Relaxed structures: TaPtSe4

In TaPtSe4, every Pt atom was replaced by Ti or V. Each began in the structure of TaPtSe4, and the atoms and the lattice relaxed within its symmetry.

TaPtSe4 (P2/m), relaxed in rev-vdW-DF2 (VASP):
{"group": "P2/m", "cell": {"a": 5.905, "b": 3.65, "c": 6.286, "beta": 90.37}, "sites": [["Pt", "1f", 0, 0.5, 0.5], ["Se", "2m", 0.248, 0, 0.6647], ["Se", "2n", 0.2608, 0.5, 0.1722], ["Ta", "1a", 0, 0, 0]]}

TaTiSe4 (P2/m), relaxed in rev-vdW-DF2 (VASP):
{"group": "P2/m", "cell": {"a": 6.059, "b": 3.494, "c": 6.156, "beta": 90.03}, "sites": [["Se", "2m", 0.3362, 0, 0.7416], ["Se", "2n", 0.1702, 0.5, 0.264], ["Ta", "1a", 0, 0, 0], ["Ti", "1e", 0.5, 0.5, 0]]}

TaTiSe4 (P2/m), relaxed in r2SCAN+D3(BJ) (VASP):
{"group": "P2/m", "cell": {"a": 6.096, "b": 3.513, "c": 6.161, "beta": 90.0}, "sites": [["Se", "2m", 0.3355, 0, 0.2533], ["Se", "2n", 0.1694, 0.5, 0.7415], ["Ta", "1a", 0, 0, 0], ["Ti", "1e", 0.5, 0.5, 0]]}

TaVSe4 (P2/m), spin-polarized, relaxed in r2SCAN+D3(BJ) (VASP):
{"group": "P2/m", "cell": {"a": 6.085, "b": 3.477, "c": 6.151, "beta": 90.14}, "sites": [["Se", "2m", 0.3369, 0, 0.2507], ["Se", "2n", 0.1709, 0.5, 0.7415], ["Ta", "1a", 0, 0, 0], ["V", "1e", 0.5, 0.5, 0]]}
